Relaxed structures: TiNbCN

In TiNbCN, every Nb atom was replaced by V, Cr or Hf. Each began in the structure of TiNbCN, and the atoms and the lattice relaxed within its symmetry.

TiVCN (R3m), relaxed in PBEsol (VASP):
{"group": "R3m", "cell": {"a": 2.945, "c": 14.5}, "sites": [["C", "3a", 0, 0, 0.2475], ["N", "3a", 0, 0, 0.7515], ["Ti", "3a", 0, 0, 0.9988], ["V", "3a", 0, 0, 0.5022]]}

TiCrCN (R3m), spin-polarized, not the ground state, relaxed in PBEsol (VASP):
{"group": "R3m", "cell": {"a": 2.959, "c": 14.175}, "sites": [["C", "3a", 0, 0, 0.245], ["Cr", "3a", 0, 0, 0.5036], ["N", "3a", 0, 0, 0.7511], ["Ti", "3a", 0, 0, 0.0002]]}

TiHfCN (R3m), relaxed in PBEsol (VASP):
{"group": "R3m", "cell": {"a": 3.125, "c": 15.239}, "sites": [["C", "3a", 0, 0, 0.2542], ["Hf", "3a", 0, 0, 0.5002], ["N", "3a", 0, 0, 0.7469], ["Ti", "3a", 0, 0, 0.9987]]}

TiVCN (R3m), held on the lattice of TiNbCN, relaxed in PBEsol (VASP):
{"group": "R3m", "cell": {"a": 3.06, "c": 15.11}, "sites": [["C", "3a", 0, 0, 0.2474], ["N", "3a", 0, 0, 0.7511], ["Ti", "3a", 0, 0, 0.9981], ["V", "3a", 0, 0, 0.5034]]}
